Relaxed structures: AgCu4

Films of AgCu4 with (110) faces were cut to different thicknesses. Each has the bulk's composition, and bare surfaces. Indices refer to the conventional cell of the ordered crystal (I4/mmm). On the cubic axes of the simpler crystal in which Cu and Ag aren't told apart, (110) is of the type {100}. The in-plane lattice was held at the bulk's, and all atoms relaxed.

AgCu4 (I4/mmm), relaxed in r2SCAN:
{"group": "I4/mmm", "cell": {"a": 2.678, "c": 17.64}, "sites": [["Ag", "2a", 0, 0, 0], ["Cu", "4e", 0, 0, 0.204], ["Cu", "4e", 0, 0, 0.388]]}

AgCu4 (I4/mmm), relaxed in PBEsol:
{"group": "I4/mmm", "cell": {"a": 2.66, "c": 17.581}, "sites": [["Ag", "2a", 0, 0, 0], ["Cu", "4e", 0, 0, 0.2037], ["Cu", "4e", 0, 0, 0.3889]]}

AgCu4 (I4/mmm), relaxed in r2SCAN+D4:
{"group": "I4/mmm", "cell": {"a": 2.666, "c": 17.555}, "sites": [["Ag", "2a", 0, 0, 0], ["Cu", "4e", 0, 0, 0.204], ["Cu", "4e", 0, 0, 0.3881]]}

The (110) surface of AgCu4 (I4/mmm), 3.8 Å film, relaxed in r2SCAN:
10
Lattice="3.7875 0 0 -1.8938 8.821 0 0 0 14.8808" pbc="T T F"
Ag 1.894 0 6.373
Cu 0 1.917 6.612
Cu 1.894 3.59 6.557
Cu 0 5.231 6.557
Cu 1.894 6.904 6.612
Cu 1.894 1.917 8.269
Cu 0 3.59 8.324
Cu 1.894 5.231 8.324
Cu 0 6.904 8.269
Ag 0 0 8.507

The (110) surface of AgCu4 (I4/mmm), 3.8 Å film, relaxed in PBEsol:
10
Lattice="3.7617 0 0 -1.8809 8.7903 0 0 0 14.8808" pbc="T T F"
Ag 1.881 0 6.388
Cu 0 1.897 6.61
Cu 1.881 3.571 6.563
Cu 0 5.219 6.563
Cu 1.881 6.893 6.61
Cu 1.881 1.897 8.271
Cu 0 3.571 8.318
Cu 1.881 5.219 8.318
Cu 0 6.893 8.271
Ag 0 0 8.493

The (110) surface of AgCu4 (I4/mmm), 5.6 Å film, relaxed in r2SCAN:
15
Lattice="3.7875 0 0 -1.8938 8.821 0 0 0 16.7616" pbc="T T F"
Ag 1.894 0 6.319
Cu 0 1.952 6.597
Cu 1.894 3.582 6.622
Cu 0 5.239 6.622
Cu 1.894 6.869 6.597
Ag 0 0 8.381
Cu 1.894 1.872 8.381
Cu 0 3.569 8.381
Cu 1.894 5.252 8.381
Cu 0 6.949 8.381
Cu 1.894 3.582 10.139
Cu 0 5.239 10.139
Cu 0 1.952 10.164
Cu 1.894 6.869 10.164
Ag 1.894 0 10.442

The (110) surface of AgCu4 (I4/mmm), 5.6 Å film, relaxed in PBEsol:
15
Lattice="3.7617 0 0 -1.8809 8.7903 0 0 0 16.7616" pbc="T T F"
Ag 1.881 0 6.343
Cu 0 1.93 6.602
Cu 1.881 3.565 6.631
Cu 0 5.225 6.631
Cu 1.881 6.861 6.602
Ag 0 0 8.381
Cu 1.881 1.854 8.381
Cu 0 3.551 8.381
Cu 1.881 5.239 8.381
Cu 0 6.936 8.381
Cu 1.881 3.565 10.131
Cu 0 5.225 10.131
Cu 0 1.93 10.16
Cu 1.881 6.861 10.16
Ag 1.881 0 10.418

The (110) surface of AgCu4 (I4/mmm), 7.5 Å film, relaxed in r2SCAN:
20
Lattice="3.7875 0 0 -1.8938 8.821 0 0 0 18.6424" pbc="T T F"
Ag 1.894 0 6.261
Cu 0 2.008 6.578
Cu 1.894 6.813 6.578
Cu 1.894 3.623 6.653
Cu 0 5.198 6.653
Ag 0 0 8.297
Cu 1.894 1.877 8.349
Cu 0 6.944 8.349
Cu 0 3.546 8.441
Cu 1.894 5.275 8.441
Cu 1.894 3.546 10.202
Cu 0 5.275 10.202
Ag 1.894 0 10.345
Cu 0 1.877 10.293
Cu 1.894 6.944 10.293
Cu 0 3.623 11.989
Cu 1.894 5.198 11.989
Cu 1.894 2.008 12.064
Cu 0 6.813 12.064
Ag 0 0 12.381

The (110) surface of AgCu4 (I4/mmm), 7.5 Å film, relaxed in PBEsol:
20
Lattice="3.7617 0 0 -1.8809 8.7903 0 0 0 18.6424" pbc="T T F"
Ag 1.881 0 6.297
Cu 0 1.98 6.592
Cu 1.881 6.811 6.592
Cu 1.881 3.602 6.666
Cu 0 5.188 6.666
Ag 0 0 8.311
Cu 1.881 1.861 8.358
Cu 0 3.533 8.442
Cu 1.881 5.258 8.442
Cu 0 6.929 8.358
Cu 1.881 3.533 10.201
Cu 0 5.258 10.201
Ag 1.881 0 10.332
Cu 0 1.861 10.285
Cu 1.881 6.929 10.285
Cu 0 3.602 11.977
Cu 1.881 5.188 11.977
Cu 1.881 1.98 12.051
Cu 0 6.811 12.051
Ag 0 0 12.345

The (110) surface of AgCu4 (I4/mmm), 7.5 Å film, relaxed in r2SCAN+D4:
20
Lattice="3.7705 0 0 -1.8853 8.7769 0 0 0 18.6424" pbc="T T F"
Ag 1.885 0 6.262
Cu 0 1.996 6.578
Cu 1.885 6.781 6.578
Cu 1.885 3.605 6.65
Cu 0 5.172 6.65
Ag 0 0 8.3
Cu 1.885 1.869 8.353
Cu 0 3.53 8.441
Cu 1.885 5.247 8.441
Cu 0 6.908 8.353
Cu 1.885 3.53 10.202
Cu 0 5.247 10.202
Ag 1.885 0 10.342
Cu 0 1.869 10.289
Cu 1.885 6.908 10.289
Cu 0 3.605 11.992
Cu 1.885 5.172 11.992
Cu 1.885 1.996 12.065
Cu 0 6.781 12.065
Ag 0 0 12.38
